Tetragonal RbTlO from first principles

This crystal was built from RbKO (P4/nmm) by replacing K by Tl.

Method
We optimised the atoms and lattice with plane-wave PBEsol in VASP, keeping the symmetry. We then ran the hybrid PBE0@PBE (GPAW) and r2SCAN (GPAW) on the result. For comparison we relaxed it with the machine-learned potential SevenNet-l3i5+D3(BJ).

Computing times, on virtual CPUs of a shared server
Method | k-points | One run
PBEsol (VASP) | 6×6×4 | not given
r2SCAN (GPAW) | 6×6×4 | 4.7 min on 6 CPUs
PBE0@PBE (GPAW) | 3×3×2 | 1.9 min on 2 CPUs
SevenNet-l3i5+D3(BJ) | n/a | under 1 s on 1 CPU
One run is the wall time to compute the 6-atom cell from scratch, at fixed geometry with those k-points, plus any analysis of its bands, orbitals and charges, which differs between methods.

An atom moved by 1.1 Å as the cell relaxed, so its bonds may not be those that it was built with. The PBE0@PBE k-mesh misses a band edge, which was reached by a step of 0.27 eV along the PBEsol bands. Spin-orbit coupling is left out of the properties listed below, though the crystal holds Tl.

Structure
The crystal is tetragonal (P4/nmm). Its primitive cell in POSCAR format:
RbTlO
1.0
5.0756 0 0
0 5.0756 0
0 0 7.2065
O Tl Rb
2 2 2
Direct
0.5 0 0.8371
0 0.5 0.1629
0.5 0 0.5489
0 0.5 0.4511
0.5 0.5 0
0 0 0

Rb has 4 O at 2.80 Å.

Properties
Property | Method and value
Band gap (eV) | PBEsol gives 0.72, PBE0@PBE gives 1.86, r2SCAN gives 0.91
Formation energy (eV/atom) | PBEsol gives −0.828, SevenNet-l3i5+D3(BJ) gives −0.864
Volume per atom (Å³) | PBEsol gives 30.94, SevenNet-l3i5+D3(BJ) gives 31.90
Harmonic-mean hole mass (m_e) | PBEsol gives 1.00, r2SCAN gives 1.06
Highest TO phonon at Γ (cm⁻¹) | PBEsol gives 542, SevenNet-l3i5+D3(BJ) gives 502

In PBEsol the gap is indirect; the valence edge is mainly O p and Tl s; the conduction edge is mainly O p and Tl p.

Stability
At 0 K, PBEsol finds a vibration that is very soft or unstable.